TiFe2Zn20 (Fd-3m)

This crystal was built from ZrFe2Zn20 (Fd-3m) by replacing Zr by Ti.

Method
Our DFT code relaxed the cell in r2SCAN, with our DFT code's soft PAW datasets, plane waves to 500 eV, Gaussian smearing of 0.1 eV. A copy was also relaxed with the hybrid HSE06 (our DFT code), PBEsol (our DFT code) and the machine-learned potential SevenNet-0.

Computing times, on virtual CPUs of a shared AMD EPYC server
Method | k-points | One run
r2SCAN (our DFT code) | 4×4×4 | 1.8 min on 2 CPUs
PBEsol (our DFT code) | 4×4×4 | 77 s on 2 CPUs
SCAN (VASP) | 4×4×4 | not given
r2SCAN-L (VASP) | 4×4×4 | not given
HSE06 (our DFT code) | 4×4×4 | 2 min on 16 CPUs
SevenNet-0 | n/a | under 1 s on 1 CPU
One run is the wall time to compute the 46-atom cell from scratch, at fixed geometry with those k-points, plus any analysis of its bands, orbitals and charges, which differs between methods.

The properties listed below are for a state with no moment on Fe. HSE06 tends to make a metal's bands too wide and its moments too large, so a GGA is often nearer to measurement. The density of states is a broadened average over interpolated bands, and can be 20% or more from the value at the Fermi level itself.

Properties
Property | Method and value
Formation energy (eV/atom) | r2SCAN gives −0.049, HSE06 gives 0.054, PBEsol gives −0.100, SevenNet-0 gives −0.095
Volume per atom (Å³) | r2SCAN gives 13.83, HSE06 gives 14.30, PBEsol gives 13.67, SevenNet-0 gives 14.50
Bulk modulus (GPa) | r2SCAN gives 114, PBEsol gives 116, SevenNet-0 gives 95
Density of states within 0.4 eV of E_F (states/eV per atom) | r2SCAN gives 0.31, HSE06 gives 0.26, PBEsol gives 0.33
Shear modulus (GPa) | r2SCAN gives 65, PBEsol gives 64, SevenNet-0 gives 24
Debye temperature from elasticity (K) | r2SCAN gives 401, PBEsol gives 398, SevenNet-0 gives 248

It has no band gap in r2SCAN, and the states at the Fermi level are mainly Fe d and Zn p. It has none in HSE06 either.

Stability
At 0 K, PBEsol finds no imaginary vibration at the zone centre.

Structure
The crystal is cubic, Fd-3m (No. 227, origin choice 1), with a = 13.654 Å. Its sites are Fe 16d (0.1250, 0.1250, 0.6250); Zn 96g (0.0511, 0.1847, 0.3153), 48f (0, 0, 0.3636), 16c (0.1250, 0.1250, 0.1250); Ti 8a (0, 0, 0).